Monoclinic Zn2InGaAl2O8 from first principles

Zn2InGaAl2O8 was derived from ZnInAlO4 (Imma; itself made from ZnAl2O4 by substitution) by replacing 50% of the In by Ga in an ordered pattern.

VASP relaxed the cell in PBEsol, with PBE PAW potentials (O, Al, Zn, Ga_d, In_d), a 520 eV cutoff, Gaussian smearing of 0.02 eV. A copy was also relaxed with the machine-learned potential MACE-MPA-0+D3(BJ).

Computing times, on virtual CPUs of a shared server
Method | k-points | One run
PBEsol (VASP) | 6×6×6 | 5.8 min on 2 CPUs
MACE-MPA-0+D3(BJ) | n/a | under 1 s on 1 CPU
One run is the wall time to compute the 14-atom cell from scratch, at fixed geometry with those k-points, plus any analysis of its bands, orbitals and charges, which differs between methods.

Band gap (eV): PBEsol gives 2.46
Formation energy (eV/atom): PBEsol gives −2.197, MACE-MPA-0+D3(BJ) gives −2.304
Volume per atom (Å³): PBEsol gives 10.51, MACE-MPA-0+D3(BJ) gives 10.70
Bulk modulus (GPa): MACE-MPA-0+D3(BJ) gives 175
Harmonic-mean electron mass (m_e): PBEsol gives 0.268

In PBEsol the gap is nearly direct; the valence edge is mainly O p; the conduction edge is mainly O s and Zn s.

At 0 K, MACE-MPA-0+D3(BJ) finds no imaginary vibration at the zone centre. Its PBEsol energy of mixing from ZnInAlO4 and ZnGaAlO4 in the Imma structure is +6 meV/atom.

The crystal is monoclinic (C2/m). Its primitive cell in POSCAR format:
Zn2InGaAl2O8
1.0
-2.9156 2.935 4.1626
2.9156 -3.0638 4.2544
2.9156 3.0638 -4.2544
O Al Zn Ga In
8 2 2 1 1
Direct
0.77 0.2426 0.5274
0.787 0.7485 0.0386
0.2432 0.7396 0.0273
0.2432 0.2159 0.5036
0.7568 0.2604 0.9727
0.7568 0.7841 0.4964
0.23 0.7574 0.4726
0.213 0.2515 0.9614
0 0 0.5
0 0.5 0
0.623 0.3747 0.2483
0.377 0.6253 0.7517
0.5 0 0.5
0 0 0